Relaxed structures: WMoN2

Biaxial strain was applied to WMoN2 in the (010) plane. Positive strain is tensile. Indices refer to the conventional cell of the ordered crystal (Imm2). On the hexagonal axes of the simpler crystal in which Mo and W aren't told apart, (010) is of the type {0001}. The atoms and the rest of the lattice relaxed, so that the only stress is the imposed one.

WMoN2 (Imm2), unstable to distortion according to a learned potential, relaxed in r2SCAN (VASP):
{"group": "Imm2", "cell": {"a": 2.851, "b": 11.443, "c": 4.95}, "sites": [["Mo", "4d", 0, 0.1242, 0.9882], ["N", "2a", 0, 0, 0.6578], ["N", "2b", 0, 0.5, 0.6731], ["N", "4d", 0, 0.2453, 0.3332], ["W", "4d", 0, 0.3739, 0.0132]]}

WMoN2 (Imm2), -1.6% biaxial strain in the (010) plane, relaxed in r2SCAN (VASP):
{"group": "Imm2", "cell": {"a": 2.806, "b": 11.565, "c": 4.872}, "sites": [["Mo", "4d", 0, 0.3758, 0.9968], ["N", "2a", 0, 0, 0.6728], ["N", "2b", 0, 0.5, 0.6613], ["N", "4d", 0, 0.2516, 0.3328], ["W", "4d", 0, 0.1257, 0.0034]]}

WMoN2 (Imm2), -1.6% biaxial strain in the (010) plane, relaxed in PBEsol (VASP):
{"group": "Imm2", "cell": {"a": 2.785, "b": 11.501, "c": 4.827}, "sites": [["Mo", "4d", 0, 0.1243, 0.0007], ["N", "2a", 0, 0, 0.3372], ["N", "2b", 0, 0.5, 0.3291], ["N", "4d", 0, 0.2495, 0.667], ["W", "4d", 0, 0.3743, 0.9992]]}

WMoN2 (Imm2), -0.8% biaxial strain in the (010) plane, relaxed in r2SCAN (VASP):
{"group": "Imm2", "cell": {"a": 2.828, "b": 11.5, "c": 4.911}, "sites": [["Mo", "4d", 0, 0.3759, 0.9918], ["N", "2a", 0, 0, 0.6729], ["N", "2b", 0, 0.5, 0.6595], ["N", "4d", 0, 0.2533, 0.3331], ["W", "4d", 0, 0.1259, 0.0089]]}

WMoN2 (Imm2), -0.8% biaxial strain in the (010) plane, relaxed in PBEsol (VASP):
{"group": "Imm2", "cell": {"a": 2.808, "b": 11.444, "c": 4.867}, "sites": [["Mo", "4d", 0, 0.3758, 0.0009], ["N", "2a", 0, 0, 0.3286], ["N", "2b", 0, 0.5, 0.3377], ["N", "4d", 0, 0.2506, 0.667], ["W", "4d", 0, 0.1257, 0.9991]]}

WMoN2 (Imm2), +0.8% biaxial strain in the (010) plane, relaxed in r2SCAN (VASP):
{"group": "Imm2", "cell": {"a": 2.874, "b": 11.385, "c": 4.99}, "sites": [["Mo", "4d", 0, 0.3757, 0.0148], ["N", "2a", 0, 0, 0.327], ["N", "2b", 0, 0.5, 0.3439], ["N", "4d", 0, 0.2558, 0.6666], ["W", "4d", 0, 0.1263, 0.9831]]}

WMoN2 (Imm2), +0.8% biaxial strain in the (010) plane, relaxed in PBEsol (VASP):
{"group": "Imm2", "cell": {"a": 2.853, "b": 11.336, "c": 4.945}, "sites": [["Mo", "4d", 0, 0.3759, 0.0018], ["N", "2a", 0, 0, 0.3277], ["N", "2b", 0, 0.5, 0.339], ["N", "4d", 0, 0.251, 0.6668], ["W", "4d", 0, 0.1258, 0.9981]]}

WMoN2 (Imm2), +1.6% biaxial strain in the (010) plane, relaxed in r2SCAN (VASP):
{"group": "Imm2", "cell": {"a": 2.897, "b": 11.331, "c": 5.03}, "sites": [["Mo", "4d", 0, 0.1244, 0.9829], ["N", "2a", 0, 0, 0.6546], ["N", "2b", 0, 0.5, 0.6728], ["N", "4d", 0, 0.2432, 0.3336], ["W", "4d", 0, 0.3736, 0.0198]]}

WMoN2 (Imm2), +1.6% biaxial strain in the (010) plane, relaxed in PBEsol (VASP):
{"group": "Imm2", "cell": {"a": 2.876, "b": 11.281, "c": 4.984}, "sites": [["Mo", "4d", 0, 0.376, 0.0037], ["N", "2a", 0, 0, 0.327], ["N", "2b", 0, 0.5, 0.3399], ["N", "4d", 0, 0.2516, 0.6668], ["W", "4d", 0, 0.1259, 0.996]]}

WMoN2 (Imm2), +1.6% biaxial strain in the (010) plane, other dimensions held, relaxed in r2SCAN (VASP):
{"group": "Imm2", "cell": {"a": 2.897, "b": 11.441, "c": 5.03}, "sites": [["Mo", "4d", 0, 0.1244, 0.9826], ["N", "2a", 0, 0, 0.6549], ["N", "2b", 0, 0.5, 0.672], ["N", "4d", 0, 0.2431, 0.3337], ["W", "4d", 0, 0.3735, 0.0203]]}

WMoN2 (Imm2), +1.6% biaxial strain in the (010) plane, other dimensions held, relaxed in PBEsol (VASP):
{"group": "Imm2", "cell": {"a": 2.876, "b": 11.388, "c": 4.984}, "sites": [["Mo", "4d", 0, 0.3759, 0.0026], ["N", "2a", 0, 0, 0.3272], ["N", "2b", 0, 0.5, 0.3395], ["N", "4d", 0, 0.2513, 0.6668], ["W", "4d", 0, 0.1258, 0.9972]]}
